Crystal record: KYNiO3 (Imm2)

KYNiO3 was built from KScCuO3 (Imm2; itself made from Sr2CuO3 by substitution) by replacing Sc by Y, then replacing Cu by Ni.

How was it computed?
We optimised the atoms and lattice with plane-wave PBEsol, keeping the symmetry. For comparison we relaxed it with the machine-learned potential PET-OMAD-S and r2SCAN.

Computing times, on virtual CPUs of a shared Intel Xeon (Granite Rapids) server
Method | k-points | One run
PBEsol | 11×11×11 | 2.7 min on 1 CPU
r2SCAN | 11×11×11 | 2.1 min on 1 CPU
PET-OMAD-S | n/a | under 1 s on 1 CPU
One run is the wall time to compute the 6-atom cell from scratch, at fixed geometry with those k-points, plus any analysis of its bands, orbitals and charges, which differs between methods.

A machine-learned potential finds that this structure, once disturbed, distorts and gains at least 181 meV per atom. The properties listed below are for a state with no moment on Ni.

Where are the atoms?
{"space_group": "Imm2 (No. 44)", "abc_angstrom": [3.441, 3.728, 11.848], "angles": [90, 90, 90], "sites": [["O", "2a", 0, 0, 0.9802], ["O", "2b", 0.5, 0, 0.3506], ["O", "2b", 0, 0.5, 0.1689], ["K", "2b", 0.5, 0, 0.143], ["Y", "2b", 0, 0.5, 0.3483], ["Ni", "2b", 0, 0.5, 0.009]]}

What does the calculation predict?
Property | Method and value
Band gap (eV) | PBEsol gives 0.17, r2SCAN gives 0.73
Formation energy (eV/atom) | PBEsol gives −2.007, r2SCAN gives −2.181
Volume per atom (Å³) | PBEsol gives 12.67, PET-OMAD-S gives 12.68, r2SCAN gives 12.91

What is known of its stability?
At 0 K, PET-OMAD-S finds it unstable, with imaginary vibration at the zone centre (down to 89i cm⁻¹).